Relaxed structures: Ga2AlAsSb2

The amount of Te in Ga2AlAsSb2 was varied, by putting it in place of one Sb atom (next to 2 Al and 2 Ga) in cells of 24 and 12 atoms. In each cell the atoms and the lattice relaxed.

Ga2AlAsSb2 (Cmc21), relaxed in r2SCAN (VASP):
{"group": "Cmc2_1", "cell": {"a": 4.232, "b": 21.966, "c": 6.962}, "sites": [["Al", "4a", 0, 0.1192, 0.4892], ["As", "4a", 0, 0.2259, 0.3811], ["Ga", "4a", 0, 0.2264, 0.0167], ["Ga", "4a", 0, 0.4442, 0.4945], ["Sb", "4a", 0, 0.1148, 0.872], ["Sb", "4a", 0, 0.4421, 0.8712]]}

Ga2AlAsSb2 (Cmc21), relaxed in PBEsol+D3(BJ) (SIESTA):
{"group": "Cmc2_1", "cell": {"a": 4.201, "b": 21.803, "c": 6.897}, "sites": [["Al", "4a", 0, 0.1191, 0.4892], ["As", "4a", 0, 0.2262, 0.3801], ["Ga", "4a", 0, 0.2269, 0.0161], ["Ga", "4a", 0, 0.4441, 0.4947], ["Sb", "4a", 0, 0.1152, 0.8723], ["Sb", "4a", 0, 0.4422, 0.8723]]}

Te substituting for Sb (next to 2 Al and 2 Ga) in Ga2AlAsSb2 (Cmc21), 12.5% Te, relaxed in PBEsol (VASP):
24
Lattice="-4.2862 0.0049 -6.9192 -4.2865 -0.0059 6.9194 2.1444 10.9132 -0.0086" pbc="T T T"
As -4.29 4.948 -4.279
Sb -2.163 8.38 -4.328
Al -4.303 2.613 -3.543
Ga -4.284 9.691 -3.523
Ga -2.136 5.899 -3.359
Sb -4.319 2.527 -0.886
Te -0.003 9.633 -0.897
Sb -4.285 9.665 -0.899
As -6.445 5.951 -0.826
As -2.126 5.957 -0.834
Al -6.378 8.274 -0.067
Al -2.196 8.273 -0.062
Ga -6.429 1.235 -0.005
Ga -2.145 1.347 -0.041
Ga -4.278 5.008 0.108
Ga -0.007 4.98 0.122
Sb -6.429 1.296 2.617
Sb -2.139 1.26 2.57
As -4.28 4.942 2.629
Sb -2.122 8.376 2.597
Ga -4.287 9.676 3.29
Al -4.265 2.608 3.371
Ga -2.147 5.899 3.569
Sb -4.254 2.508 6.028

Te substituting for Sb (next to 2 Al and 2 Ga) in Ga2AlAsSb2 (Cmc21), 12.5% Te, relaxed in PBEsol+D3(BJ) (SIESTA):
24
Lattice="-4.2719 0.0053 -6.8805 -4.2719 -0.0063 6.8806 2.1372 10.849 -0.0092" pbc="T T T"
As -4.277 4.921 -4.256
Sb -2.157 8.329 -4.305
Al -4.293 2.595 -3.521
Ga -4.27 9.638 -3.505
Ga -2.128 5.859 -3.344
Sb -4.308 2.515 -0.883
Sb -4.27 9.604 -0.889
Te -0.003 9.566 -0.889
As -6.426 5.914 -0.823
As -2.116 5.921 -0.834
Ga -2.139 1.332 -0.052
Al -6.355 8.228 -0.065
Al -2.19 8.227 -0.059
Ga -6.406 1.226 0.004
Ga -4.263 4.985 0.101
Ga -0.008 4.95 0.121
Sb -6.406 1.3 2.616
Sb -2.131 1.258 2.552
As -4.265 4.914 2.609
Sb -2.114 8.325 2.582
Ga -4.273 9.621 3.267
Al -4.245 2.591 3.353
Ga -2.143 5.86 3.548
Sb -4.236 2.491 5.992

Te substituting for Sb (next to 2 Al and 2 Ga) in Ga2AlAsSb2 (Cmc21), 25% Te, relaxed in PBEsol (VASP):
12
Lattice="4.2675 0.0149 -0.0028 0.0046 -0.0061 -6.8622 -2.0948 11.1005 0.0112" pbc="T T T"
Ga 0.022 5.079 -6.738
Sb 2.152 1.318 -4.26
Sb 2.17 8.494 -4.257
As 0.022 5.027 -4.239
Ga 0.034 9.864 -3.589
Al 0.015 2.679 -3.528
Ga 2.155 5.991 -3.329
Sb 0.011 2.615 -0.877
As 2.148 6.055 -0.818
Te 0.019 9.804 -0.848
Ga 2.151 1.378 -0.023
Al 2.158 8.358 -0.043

Te substituting for Sb (next to 2 Al and 2 Ga) in Ga2AlAsSb2 (Cmc21), 25% Te, relaxed in r2SCAN (VASP):
12
Lattice="4.2677 0.0181 -0.0022 0.0036 -0.0124 -6.9162 -2.0867 11.1456 0.021" pbc="T T T"
Ga 0.013 5.087 -6.784
Sb 2.16 1.327 -4.297
As 0.024 5.027 -4.271
Sb 2.187 8.529 -4.296
Ga 0.052 9.903 -3.604
Al 0.022 2.684 -3.545
Ga 2.156 6.018 -3.353
Sb 0.004 2.625 -0.888
As 2.144 6.102 -0.821
Te 0.028 9.833 -0.847
Ga 2.145 1.396 -0.011
Al 2.168 8.391 -0.026

Te substituting for Sb (next to 2 Al and 2 Ga) in Ga2AlAsSb2 (Cmc21), 25% Te, relaxed in PBEsol+D3(BJ) (SIESTA):
12
Lattice="4.2561 0.0163 -0.0024 0.004 -0.002 -6.8082 -2.0853 11.0498 0.0044" pbc="T T T"
Ga 0.024 5.071 -6.694
Sb 2.15 1.32 -4.216
As 0.027 5.002 -4.209
Sb 2.164 8.455 -4.228
Ga 0.033 9.822 -3.574
Al 0.018 2.665 -3.498
Ga 2.154 5.965 -3.311
Sb 0.009 2.608 -0.867
As 2.145 6.029 -0.817
Te 0.02 9.756 -0.84
Al 2.154 8.326 -0.051
Ga 2.144 1.369 -0.025
